Relaxed structures: Au

In pure Au, one Au atom in 27 (site 2 of 2) was replaced by Cu, Pd or Pt. All runs used one cell of 27 atoms, in which the atoms and the lattice relaxed.

Au (C2/m), relaxed in r2SCAN:
{"group": "C2/m", "cell": {"a": 5.004, "b": 2.896, "c": 7.468, "beta": 103.31}, "sites": [["Au", "2a", 0, 0, 0], ["Au", "4i", 0.2281, 0, 0.6672]]}

Cu substituting for Au (site 2 of 2) in Au (C2/m), 1 in 27, relaxed in r2SCAN:
27
Lattice="4.3253 -0.809 -7.2354 4.3253 0.809 7.2354 -4.3253 -7.4846 0.0236" pbc="T T T"
Au 0 -8.29 -7.202
Au 1.424 -7.507 -4.758
Au 2.881 -5.002 -4.801
Au 4.325 -2.484 -4.779
Au -1.415 -5.83 -2.388
Au 1.415 -5.83 -2.388
Au 0 -3.297 -2.404
Au 2.901 -3.248 -2.402
Au 1.481 -0.802 -2.405
Cu 4.325 -0.804 -2.405
Au -2.882 -4.992 0.014
Au 0 -4.986 0.02
Au 2.882 -4.992 0.014
Au -1.436 -2.495 0.013
Au 1.436 -2.495 0.013
Au 4.325 -2.472 -0.041
Au 2.901 -0.008 -0.045
Au 5.75 -0.008 -0.045
Au 0 -6.69 2.424
Au 1.445 -4.193 2.434
Au 4.325 -4.188 2.413
Au 2.888 -1.693 2.399
Au 5.763 -1.693 2.399
Au 2.901 -6.698 2.478
Au 0 -4.978 4.848
Au 1.424 -2.439 4.834
Au 2.844 0.007 4.83

Cu substituting for Au (site 2 of 2) in Au (C2/m), 1 in 27, relaxed in PBEsol:
27
Lattice="4.2875 -0.8178 -7.1431 4.2875 0.8178 7.1431 -4.2875 -7.4228 0.0073" pbc="T T T"
Au 4.288 -0.817 -7.135
Au 1.413 -7.445 -4.719
Au 2.856 -4.961 -4.749
Au 4.288 -2.466 -4.722
Au -1.406 -5.791 -2.371
Au 1.406 -5.791 -2.371
Au 0 -3.282 -2.38
Au 2.873 -3.242 -2.376
Au 1.466 -0.809 -2.376
Cu 4.288 -0.809 -2.377
Au -2.856 -4.951 0.004
Au 2.856 -4.951 0.004
Au 0 -4.946 0.009
Au -1.424 -2.474 0.008
Au 1.424 -2.474 0.008
Au 4.287 -2.453 -0.044
Au 2.874 -0.007 -0.039
Au 5.701 -0.007 -0.039
Au 0 -6.621 2.381
Au 2.874 -6.627 2.424
Au 1.432 -4.144 2.394
Au 4.288 -4.14 2.372
Au 2.862 -1.666 2.365
Au 5.713 -1.666 2.365
Au 0 -4.937 4.775
Au 1.414 -2.424 4.767
Au 2.821 0.009 4.767

Pd substituting for Au (site 2 of 2) in Au (C2/m), 1 in 27, relaxed in r2SCAN:
27
Lattice="4.3361 -0.8289 -7.2152 4.3361 0.8289 7.2152 -4.3361 -7.524 0.0074" pbc="T T T"
Au 1.436 -7.525 -4.791
Au 2.89 -5.01 -4.806
Au 4.336 -2.488 -4.79
Au -1.434 -5.867 -2.398
Au 1.434 -5.867 -2.398
Au 0 -3.343 -2.399
Au 2.898 -3.327 -2.397
Au 1.462 -0.836 -2.4
Pd 4.336 -0.835 -2.394
Au -2.889 -5.019 0.002
Au 0 -5.016 0.005
Au 2.889 -5.019 0.002
Au -1.443 -2.508 0.006
Au 1.443 -2.508 0.006
Au 4.336 -2.496 -0.016
Au 0 -0.001 0.002
Au 2.899 -0.004 -0.017
Au 5.774 -0.004 -0.017
Au 0 -6.69 2.406
Au 2.9 -6.696 2.424
Au 1.446 -4.181 2.409
Au 4.336 -4.177 2.396
Au 2.892 -1.672 2.399
Au 5.78 -1.672 2.399
Au 0 -5.021 4.821
Au 1.438 -2.498 4.819
Au 2.874 -0.007 4.815

Pd substituting for Au (site 2 of 2) in Au (C2/m), 1 in 27, relaxed in PBEsol:
27
Lattice="4.2956 -0.8173 -7.1382 4.2956 0.8173 7.1382 -4.2956 -7.4484 0.0106" pbc="T T T"
Au 2.863 -4.956 -4.753
Au 1.424 -7.445 -4.739
Au 4.296 -2.461 -4.74
Au -1.422 -5.807 -2.369
Au 1.422 -5.807 -2.369
Au 0 -3.309 -2.372
Au 2.871 -3.296 -2.37
Au 1.447 -0.827 -2.375
Pd 4.296 -0.827 -2.368
Au -2.861 -4.968 0.005
Au 0 -4.966 0.007
Au 2.861 -4.968 0.005
Au -1.43 -2.483 0.007
Au 1.43 -2.483 0.006
Au 4.296 -2.472 -0.013
Au 0 -0.001 0.002
Au 2.871 -0.004 -0.015
Au 5.721 -0.004 -0.015
Au 0 -6.623 2.383
Au 2.872 -6.628 2.399
Au 1.432 -4.139 2.385
Au 4.296 -4.136 2.373
Au 2.865 -1.655 2.374
Au 5.727 -1.655 2.374
Au 0 -4.974 4.772
Au 1.425 -2.478 4.769
Au 2.849 -0.01 4.764

Pt substituting for Au (site 2 of 2) in Au (C2/m), 1 in 27, relaxed in r2SCAN:
27
Lattice="4.3365 -0.8286 -7.2175 4.3365 0.8286 7.2175 -4.3365 -7.5246 0.0077" pbc="T T T"
Au 1.437 -7.528 -4.8
Au 2.89 -5.011 -4.804
Au 4.336 -2.486 -4.788
Au -1.434 -5.863 -2.402
Au 1.434 -5.863 -2.402
Au 0 -3.344 -2.398
Au 2.893 -3.333 -2.395
Au 1.458 -0.838 -2.402
Pt 4.336 -0.831 -2.392
Au -2.886 -5.02 0.003
Au 0 -5.011 0.011
Au 2.886 -5.02 0.003
Au -1.438 -2.509 0.015
Au 1.438 -2.509 0.015
Au 4.336 -2.496 -0.021
Au 0 -0.002 -0.001
Au 2.897 -0.002 -0.013
Au 5.776 -0.002 -0.013
Au 0 -6.69 2.407
Au 2.9 -6.699 2.417
Au 1.446 -4.182 2.414
Au 4.336 -4.171 2.384
Au 2.896 -1.675 2.396
Au 5.777 -1.675 2.396
Au 0 -5.022 4.823
Au 1.443 -2.504 4.823
Au 2.879 -0.01 4.815

Pt substituting for Au (site 2 of 2) in Au (C2/m), 1 in 27, relaxed in PBEsol:
27
Lattice="4.2969 -0.8175 -7.1417 4.2969 0.8175 7.1417 -4.2969 -7.4497 0.0106" pbc="T T T"
Au 2.864 -4.958 -4.754
Au 1.425 -7.449 -4.748
Au 4.297 -2.461 -4.742
Au -1.423 -5.804 -2.373
Au 1.423 -5.804 -2.373
Au 0 -3.311 -2.372
Au 2.867 -3.301 -2.369
Au 1.443 -0.829 -2.377
Pt 4.297 -0.824 -2.367
Au -2.861 -4.969 0.005
Au 0 -4.962 0.012
Au 2.861 -4.969 0.005
Au -1.427 -2.484 0.012
Au 1.427 -2.484 0.012
Au 4.297 -2.473 -0.014
Au 0 -0.001 0
Au 2.869 -0.002 -0.01
Au 5.724 -0.002 -0.01
Au 0 -6.623 2.384
Au 2.872 -6.631 2.394
Au 1.433 -4.14 2.388
Au 4.297 -4.132 2.365
Au 2.868 -1.658 2.374
Au 5.725 -1.658 2.374
Au 0 -4.975 4.774
Au 1.43 -2.483 4.773
Au 2.854 -0.011 4.765
